Relaxed structures: Mn2TiSe4

In Mn2TiSe4, a fraction x of the Ti atoms was replaced by Zr. Every composition used one cell of 14 atoms with 2 of these sites, and the atoms and the lattice relaxed.

Mn2TiSe4 (P-1), spin-polarized, relaxed in r2SCAN (VASP):
{"group": "P-1", "cell": {"a": 3.733, "b": 6.613, "c": 6.957, "alpha": 116.35, "beta": 105.51, "gamma": 90.03}, "sites": [["Mn", "2i", 0.269, 0.2948, 0.5398], ["Se", "2i", 0.1138, 0.4328, 0.2267], ["Se", "2i", 0.3685, 0.0245, 0.7362], ["Ti", "1a", 0, 0, 0]]}

Mn2TiSe4 (P-1), spin-polarized, relaxed in PBEsol (GPAW):
{"group": "P-1", "cell": {"a": 3.534, "b": 6.309, "c": 6.759, "alpha": 116.81, "beta": 105.14, "gamma": 90.0}, "sites": [["Mn", "2i", 0.2527, 0.2858, 0.506], ["Se", "2i", 0.1168, 0.4549, 0.2327], ["Se", "2i", 0.366, 0.0344, 0.732], ["Ti", "1a", 0, 0, 0]]}

Mn4ZrTiSe8 (P-1), spin-polarized, relaxed in PBEsol (GPAW):
{"group": "P-1", "cell": {"a": 6.88, "b": 6.975, "c": 7.195, "alpha": 104.87, "beta": 105.14, "gamma": 116.32}, "sites": [["Mn", "2i", 0.2208, 0.7149, 0.9812], ["Mn", "2i", 0.2213, 0.7163, 0.4861], ["Se", "2i", 0.2173, 0.4532, 0.6664], ["Se", "2i", 0.2244, 0.4669, 0.1734], ["Se", "2i", 0.3047, 0.0345, 0.3412], ["Se", "2i", 0.3066, 0.0327, 0.8286], ["Ti", "1b", 0, 0, 0.5], ["Zr", "1a", 0, 0, 0]]}

Mn2ZrSe4 (P-1), spin-polarized, relaxed in r2SCAN (VASP):
{"group": "P-1", "cell": {"a": 3.857, "b": 6.718, "c": 7.146, "alpha": 64.28, "beta": 74.35, "gamma": 89.99}, "sites": [["Mn", "2i", 0.2709, 0.2993, 0.4579], ["Se", "2i", 0.1186, 0.4406, 0.7631], ["Se", "2i", 0.3662, 0.0255, 0.2678], ["Zr", "1a", 0, 0, 0]]}

Mn2ZrSe4 (P-1), spin-polarized, relaxed in PBEsol (GPAW):
{"group": "P-1", "cell": {"a": 3.654, "b": 6.42, "c": 6.997, "alpha": 63.65, "beta": 74.88, "gamma": 89.95}, "sites": [["Mn", "2i", 0.253, 0.2828, 0.4954], ["Se", "2i", 0.1222, 0.4646, 0.7547], ["Se", "2i", 0.3624, 0.0334, 0.2753], ["Zr", "1a", 0, 0, 0]]}
